Orthorhombic Ca2PtP from first principles

The starting structure is a calculated one from the Alexandria database (agm003191789).

Method
Structure relaxed by r2SCAN in our DFT code. Relaxed separately: the hybrid HSE06 (our DFT code).

Computing times, on virtual CPUs of a shared AMD EPYC server
Method | k-points | One run
r2SCAN (our DFT code) | 8×9×9 | 65 s on 1 CPU
SCAN (GPAW) | 8×9×9 | not given
HSE06 (our DFT code) | 7×7×7 | 1.8 min on 2 CPUs
One run is the wall time to compute the 4-atom cell from scratch, at fixed geometry with those k-points, plus any analysis of its bands, orbitals and charges, which differs between methods.

The formation energy's elemental references include orthorhombic P. The plasma energy is the unscreened one, from the bands' slopes on the Fermi surface, which was sampled on a fine grid of its own, and not on the k-mesh. It is not the plasmon's energy, which is shifted by transitions between bands. Among metals that have been measured, Drude fits to optical data mostly come within 10% of such values for simple and noble metals. They are up to about 40% lower for transition metals and their compounds, and lower still for strongly correlated ones. The mean over directions is a root mean square. Spin-orbit coupling can matter with Pt: in tests on metals with 5d elements, it lowered the plasma energy by 5% typically and 17% at most. The resistivity is only the part that phonons cause in a perfect, ordered crystal, by the Boltzmann equation with harmonic phonons and no thermal expansion. In tests, half of 74 compounds measured 1.1 to 2 times r2SCAN's value, or 1.2 to 2.1 times PBEsol's, in part from their defects. A quarter measured more, carbides often several times as much, and a few about a third less than was computed. Spin-orbit coupling is left out, and can matter with Pt: in tests with Ta, W, Re, Ir and Pt, leaving it out put the resistivity 4 to 36% low. With a mean free path under about 3 nm a real metal's resistivity begins to saturate. That is left out, and may be why PBEsol puts titanium's and vanadium's about 25% high. Vanadium's is 60% high in r2SCAN, which makes its coupling too strong. The mean over directions is the inverse of the mean conductivity, and is near a polycrystal's value. HSE06 tends to make a metal's bands too wide and its moments too large, so a GGA is often nearer to measurement.

Properties
Method | Formation energy (eV/atom) | Volume per atom (Å³) | Resistivity from phonons at 300 K (mean over directions), in μΩ cm | Drude plasma energy (mean over directions), in eV
r2SCAN | −1.104 | 22.95 | 88.3 | 2.79
HSE06 | −1.053 | 23.23 | n/a | n/a

It has no band gap in r2SCAN. It has none in HSE06 either.

Stability
At 0 K, r2SCAN finds no imaginary vibration in a supercell of 108 atoms, though the machine-learned potential PET-OMat-S finds it unstable, with imaginary vibration in a supercell of 64 atoms (down to 31i cm⁻¹).

Structure
The crystal is orthorhombic (Amm2). Its primitive cell in extended XYZ format, in Å:
4
Lattice="4.3226 0 0 0 2.1628 4.9092 0 -2.1628 4.9092" pbc="T T T"
P 2.161 0 3.992
Ca 0 0 9.817
Ca 2.161 0 6.971
Pt 0 0 2.962